Relaxed structures: V2MoPd

Films of V2MoPd with (110) faces were cut to different thicknesses. Each has the bulk's composition, and bare surfaces. The in-plane lattice was held at the bulk's, and all atoms relaxed.

V2MoPd (P4/mmm), relaxed in PBEsol:
{"group": "P4/mmm", "cell": {"a": 3.065, "c": 5.965}, "sites": [["Mo", "1c", 0.5, 0.5, 0], ["Pd", "1d", 0.5, 0.5, 0.5], ["V", "2g", 0, 0, 0.2331]]}

V2MoPd (P4/mmm), relaxed in r2SCAN+SOC:
{"group": "P4/mmm", "cell": {"a": 3.083, "c": 6.012}, "sites": [["Mo", "1c", 0.5, 0.5, 0], ["Pd", "1d", 0.5, 0.5, 0.5], ["V", "2g", 0, 0, 0.2333]]}

The (110) surface of V2MoPd (P4/mmm), 4.3 Å film, relaxed in r2SCAN:
8
Lattice="6.0127 0 0 0 4.3593 0 0 0 15.1674" pbc="T T F"
Pd 3.006 0 6.53
Mo 0 0 6.558
V 1.375 2.18 6.668
V 4.637 2.18 6.668
V 1.375 0 8.499
V 4.637 0 8.499
Mo 0 2.18 8.609
Pd 3.006 2.18 8.637

The (110) surface of V2MoPd (P4/mmm), 4.3 Å film, relaxed in PBEsol:
8
Lattice="5.9652 0 0 0 4.3346 0 0 0 15.1674" pbc="T T F"
Pd 2.983 0 6.537
Mo 0 0 6.563
V 1.369 2.167 6.658
V 4.596 2.167 6.658
V 1.369 0 8.51
V 4.596 0 8.51
Mo 0 2.167 8.604
Pd 2.983 2.167 8.63

The (110) surface of V2MoPd (P4/mmm), 4.3 Å film, relaxed in r2SCAN+SOC:
8
Lattice="6.0111 0 0 0 4.3601 0 0 0 15.1674" pbc="T T F"
Pd 3.006 0 6.534
Mo 0 0 6.559
V 1.375 2.18 6.665
V 4.636 2.18 6.665
V 1.375 0 8.503
V 4.636 0 8.503
Mo 0 2.18 8.608
Pd 3.006 2.18 8.634

The (110) surface of V2MoPd (P4/mmm), 6.5 Å film, relaxed in r2SCAN:
12
Lattice="6.0127 0 0 0 4.3593 0 0 0 17.3347" pbc="T T F"
V 1.346 2.18 6.536
V 4.667 2.18 6.536
Mo 0 0 6.574
Pd 3.006 0 6.629
V 1.404 0 8.667
V 4.609 0 8.667
Mo 0 2.18 8.667
Pd 3.006 2.18 8.667
Pd 3.006 0 10.705
Mo 0 0 10.761
V 1.346 2.18 10.799
V 4.667 2.18 10.799

The (110) surface of V2MoPd (P4/mmm), 6.5 Å film, relaxed in PBEsol:
12
Lattice="5.9652 0 0 0 4.3346 0 0 0 17.3347" pbc="T T F"
Mo 0 0 6.573
Pd 2.983 0 6.634
V 1.339 2.167 6.553
V 4.626 2.167 6.553
V 1.393 0 8.667
V 4.572 0 8.667
Mo 0 2.167 8.667
Pd 2.983 2.167 8.667
Pd 2.983 0 10.701
Mo 0 0 10.762
V 1.339 2.167 10.782
V 4.626 2.167 10.782

The (110) surface of V2MoPd (P4/mmm), 6.5 Å film, relaxed in r2SCAN+SOC:
12
Lattice="6.0111 0 0 0 4.3601 0 0 0 17.3347" pbc="T T F"
V 1.346 2.18 6.536
V 4.665 2.18 6.536
Mo 0 0 6.573
Pd 3.006 0 6.628
V 1.404 0 8.667
V 4.607 0 8.667
Mo 0 2.18 8.667
Pd 3.006 2.18 8.667
Pd 3.006 0 10.706
Mo 0 0 10.761
V 1.346 2.18 10.798
V 4.665 2.18 10.798

The (110) surface of V2MoPd (P4/mmm), 8.7 Å film, relaxed in r2SCAN:
16
Lattice="6.0127 0 0 0 4.3593 0 0 0 19.5021" pbc="T T F"
Mo 0 0 6.541
Pd 3.006 0 6.578
V 1.344 2.18 6.583
V 4.668 2.18 6.583
V 1.415 0 8.571
V 4.597 0 8.571
Mo 0 2.18 8.666
Pd 3.006 2.18 8.793
Pd 3.006 0 10.709
Mo 0 0 10.836
V 1.415 2.18 10.931
V 4.597 2.18 10.931
V 1.344 0 12.919
V 4.668 0 12.919
Pd 3.006 2.18 12.925
Mo 0 2.18 12.961

The (110) surface of V2MoPd (P4/mmm), 8.7 Å film, relaxed in PBEsol:
16
Lattice="5.9652 0 0 0 4.3346 0 0 0 19.5021" pbc="T T F"
Mo 0 0 6.55
Pd 2.983 0 6.594
V 1.337 2.167 6.598
V 4.628 2.167 6.598
V 1.404 0 8.589
V 4.562 0 8.589
Mo 0 2.167 8.674
Pd 2.983 2.167 8.793
Pd 2.983 0 10.709
Mo 0 0 10.828
V 1.404 2.167 10.913
V 4.562 2.167 10.913
V 1.337 0 12.904
V 4.628 0 12.904
Pd 2.983 2.167 12.908
Mo 0 2.167 12.952

The (110) surface of V2MoPd (P4/mmm), 8.7 Å film, relaxed in r2SCAN+SOC:
16
Lattice="6.0111 0 0 0 4.3601 0 0 0 19.5021" pbc="T T F"
Mo 0 0 6.541
Pd 3.006 0 6.576
V 1.345 2.18 6.583
V 4.666 2.18 6.583
V 1.416 0 8.571
V 4.595 0 8.571
Mo 0 2.18 8.666
Pd 3.006 2.18 8.793
Pd 3.006 0 10.709
Mo 0 0 10.836
V 1.416 2.18 10.931
V 4.595 2.18 10.931
V 1.345 0 12.919
V 4.666 0 12.919
Pd 3.006 2.18 12.926
Mo 0 2.18 12.962

The (110) surface of V2MoPd (P4/mmm), 10.8 Å film, relaxed in r2SCAN:
20
Lattice="6.0127 0 0 0 4.3593 0 0 0 21.6695" pbc="T T F"
Mo 0 0 6.544
Pd 3.006 0 6.594
V 1.343 2.18 6.566
V 4.67 2.18 6.566
V 1.408 0 8.601
V 4.604 0 8.601
Mo 0 2.18 8.646
Pd 3.006 2.18 8.77
Mo 0 0 10.835
Pd 3.006 0 10.835
V 1.392 2.18 10.835
V 4.62 2.18 10.835
Pd 3.006 2.18 12.9
Mo 0 2.18 13.023
V 1.408 0 13.069
V 4.604 0 13.069
Mo 0 0 15.125
Pd 3.006 0 15.076
V 1.343 2.18 15.104
V 4.67 2.18 15.104

The (110) surface of V2MoPd (P4/mmm), 10.8 Å film, relaxed in PBEsol:
20
Lattice="5.9652 0 0 0 4.3346 0 0 0 21.6695" pbc="T T F"
Mo 0 0 6.56
Pd 2.983 0 6.621
V 1.337 2.167 6.584
V 4.629 2.167 6.584
V 1.394 0 8.627
V 4.571 0 8.627
Mo 0 2.167 8.66
Pd 2.983 2.167 8.758
Mo 0 0 10.835
Pd 2.983 0 10.835
V 1.382 2.167 10.835
V 4.583 2.167 10.835
Pd 2.983 2.167 12.911
V 1.394 0 13.042
V 4.571 0 13.042
Mo 0 2.167 13.01
Pd 2.983 0 15.048
Mo 0 0 15.109
V 1.337 2.167 15.085
V 4.629 2.167 15.085

The (110) surface of V2MoPd (P4/mmm), 10.8 Å film, relaxed in r2SCAN+SOC:
20
Lattice="6.0111 0 0 0 4.3601 0 0 0 21.6695" pbc="T T F"
Mo 0 0 6.544
Pd 3.006 0 6.593
V 1.344 2.18 6.565
V 4.667 2.18 6.565
V 1.41 0 8.601
V 4.601 0 8.601
Mo 0 2.18 8.647
Pd 3.006 2.18 8.768
Mo 0 0 10.835
Pd 3.006 0 10.835
V 1.393 2.18 10.835
V 4.618 2.18 10.835
Pd 3.006 2.18 12.902
Mo 0 2.18 13.023
V 1.41 0 13.069
V 4.601 0 13.069
Mo 0 0 15.125
Pd 3.006 0 15.077
V 1.344 2.18 15.105
V 4.667 2.18 15.105
